Relaxed structures: MoSiGe

Biaxial strain was applied to MoSiGe in the (11-20) plane. Positive strain is tensile. The atoms and the rest of the lattice relaxed, so that the only stress is the imposed one.

MoSiGe (P3212), -1.5% biaxial strain in the (11-20) plane, relaxed in r2SCAN (VASP):
{"group": "C2", "cell": {"a": 4.733, "b": 8.01, "c": 6.579, "beta": 90.01}, "sites": [["Ge", "2a", 0, 0.8363, 0], ["Ge", "4c", 0.2447, 0.0817, 0.6671], ["Mo", "2a", 0, 0.498, 0], ["Mo", "4c", 0.2476, 0.2504, 0.3334], ["Si", "2a", 0, 0.1674, 0], ["Si", "4c", 0.2497, 0.4171, 0.6665]]}

MoSiGe (P3212), -1.5% biaxial strain in the (11-20) plane, relaxed in PBEsol (VASP):
{"group": "C2", "cell": {"a": 4.717, "b": 7.981, "c": 6.565, "beta": 90.01}, "sites": [["Ge", "2a", 0, 0.8358, 0], ["Ge", "4c", 0.2454, 0.0819, 0.6671], ["Mo", "2a", 0, 0.4981, 0], ["Mo", "4c", 0.2477, 0.2504, 0.3333], ["Si", "2a", 0, 0.1675, 0], ["Si", "4c", 0.2495, 0.417, 0.6665]]}

MoSiGe (P3212), -0.75% biaxial strain in the (11-20) plane, relaxed in r2SCAN (VASP):
{"group": "C2", "cell": {"a": 4.713, "b": 8.071, "c": 6.629, "beta": 90.0}, "sites": [["Ge", "2a", 0, 0.8364, 0], ["Ge", "4c", 0.245, 0.0817, 0.6669], ["Mo", "2a", 0, 0.4982, 0], ["Mo", "4c", 0.2477, 0.2505, 0.3334], ["Si", "2a", 0, 0.1673, 0], ["Si", "4c", 0.2496, 0.4168, 0.6666]]}

MoSiGe (P3212), -0.75% biaxial strain in the (11-20) plane, relaxed in PBEsol (VASP):
{"group": "C2", "cell": {"a": 4.697, "b": 8.042, "c": 6.615, "beta": 90.0}, "sites": [["Ge", "2a", 0, 0.8359, 0], ["Ge", "4c", 0.2457, 0.0819, 0.6669], ["Mo", "2a", 0, 0.4983, 0], ["Mo", "4c", 0.2478, 0.2505, 0.3333], ["Si", "2a", 0, 0.1674, 0], ["Si", "4c", 0.2493, 0.4167, 0.6666]]}

MoSiGe (P3212), +0.75% biaxial strain in the (11-20) plane, relaxed in r2SCAN (VASP):
{"group": "C2", "cell": {"a": 4.677, "b": 8.193, "c": 6.73, "beta": 90.0}, "sites": [["Ge", "2a", 0, 0.1635, 0], ["Ge", "4c", 0.2457, 0.9181, 0.3335], ["Mo", "2a", 0, 0.5013, 0], ["Mo", "4c", 0.2477, 0.749, 0.6667], ["Si", "2a", 0, 0.8332, 0], ["Si", "4c", 0.2493, 0.5839, 0.3332]]}

MoSiGe (P3212), +0.75% biaxial strain in the (11-20) plane, relaxed in PBEsol (VASP):
{"group": "C2", "cell": {"a": 4.659, "b": 8.163, "c": 6.715, "beta": 90.0}, "sites": [["Ge", "2b", 0, 0.1639, 0.5], ["Ge", "4c", 0.2463, 0.9179, 0.8335], ["Mo", "2b", 0, 0.5012, 0.5], ["Mo", "4c", 0.2478, 0.749, 0.1667], ["Si", "2b", 0, 0.833, 0.5], ["Si", "4c", 0.2491, 0.584, 0.8332]]}

MoSiGe (P3212), +1.5% biaxial strain in the (11-20) plane, relaxed in r2SCAN (VASP):
{"group": "C2", "cell": {"a": 4.659, "b": 8.254, "c": 6.78, "beta": 90.01}, "sites": [["Ge", "2a", 0, 0.1633, 0], ["Ge", "4c", 0.246, 0.9181, 0.3337], ["Mo", "2a", 0, 0.5009, 0], ["Mo", "4c", 0.2477, 0.7487, 0.6668], ["Si", "2a", 0, 0.8335, 0], ["Si", "4c", 0.2492, 0.5843, 0.333]]}

MoSiGe (P3212), +1.5% biaxial strain in the (11-20) plane, relaxed in PBEsol (VASP):
{"group": "C2", "cell": {"a": 4.642, "b": 8.224, "c": 6.765, "beta": 90.01}, "sites": [["Ge", "2a", 0, 0.1637, 0], ["Ge", "4c", 0.2465, 0.9178, 0.3337], ["Mo", "2a", 0, 0.5009, 0], ["Mo", "4c", 0.2479, 0.7488, 0.6667], ["Si", "2a", 0, 0.8333, 0], ["Si", "4c", 0.2489, 0.5844, 0.333]]}

MoSiGe (P3212), +1.5% biaxial strain in the (11-20) plane, other dimensions held, relaxed in r2SCAN (VASP):
{"group": "C2", "cell": {"a": 4.695, "b": 8.254, "c": 6.78, "beta": 90.0}, "sites": [["Ge", "2b", 0, 0.8366, 0.5], ["Ge", "4c", 0.2458, 0.0819, 0.1664], ["Mo", "2b", 0, 0.4988, 0.5], ["Mo", "4c", 0.2477, 0.2511, 0.8332], ["Si", "2b", 0, 0.1668, 0.5], ["Si", "4c", 0.249, 0.4158, 0.1669]]}

MoSiGe (P3212), +1.5% biaxial strain in the (11-20) plane, other dimensions held, relaxed in PBEsol (VASP):
{"group": "C2", "cell": {"a": 4.678, "b": 8.224, "c": 6.765, "beta": 90.0}, "sites": [["Ge", "2b", 0, 0.8362, 0.5], ["Ge", "4c", 0.2464, 0.0821, 0.1664], ["Mo", "2b", 0, 0.4989, 0.5], ["Mo", "4c", 0.2478, 0.2511, 0.8333], ["Si", "2b", 0, 0.167, 0.5], ["Si", "4c", 0.2488, 0.4158, 0.1669]]}
